Relaxed structures: CoCu3

Films of CoCu3 with (001) faces were cut to different thicknesses. Each has the bulk's composition, and bare surfaces. The in-plane lattice was held at the bulk's, and all atoms relaxed.

The (001) surface of CoCu3 (Cmcm), 3.5 Å film, spin-polarized, relaxed in PBEsol:
8
Lattice="5.0324 0 0 -0.1212 5.031 0 0 0 14.7576" pbc="T T F"
Cu 4.414 1.85 6.52
Cu 4.279 4.383 6.511
Cu 1.744 4.457 6.52
Co 1.899 1.945 6.643
Co 3.013 3.086 8.115
Cu 0.632 0.648 8.246
Cu 3.168 0.574 8.238
Cu 0.497 3.181 8.238

The (001) surface of CoCu3 (Cmcm), 5.3 Å film, spin-polarized, relaxed in PBEsol:
12
Lattice="5.0324 0 0 -0.1212 5.031 0 0 0 16.5153" pbc="T T F"
Cu 4.417 1.85 6.519
Cu 4.255 4.359 6.499
Cu 1.743 4.461 6.519
Co 1.933 1.98 6.613
Cu 0.632 0.647 8.258
Cu 3.159 0.582 8.258
Co 3.011 3.085 8.258
Cu 0.506 3.172 8.258
Co 1.933 1.98 9.902
Cu 4.417 1.85 9.996
Cu 4.255 4.359 10.016
Cu 1.743 4.461 9.996

The (001) surface of CoCu3 (Cmcm), 7.0 Å film, spin-polarized, relaxed in PBEsol:
16
Lattice="5.0324 0 0 -0.1212 5.031 0 0 0 18.2729" pbc="T T F"
Cu 4.413 1.854 6.52
Cu 4.255 4.359 6.516
Cu 1.748 4.456 6.52
Co 1.933 1.98 6.621
Cu 0.629 0.644 8.239
Co 3.005 3.078 8.247
Cu 3.15 0.591 8.256
Cu 0.515 3.164 8.256
Cu 4.396 1.867 10.017
Co 1.907 1.953 10.026
Cu 1.761 4.44 10.017
Cu 4.282 4.387 10.034
Co 2.978 3.051 11.652
Cu 3.164 0.575 11.753
Cu 0.656 0.672 11.757
Cu 0.499 3.177 11.753
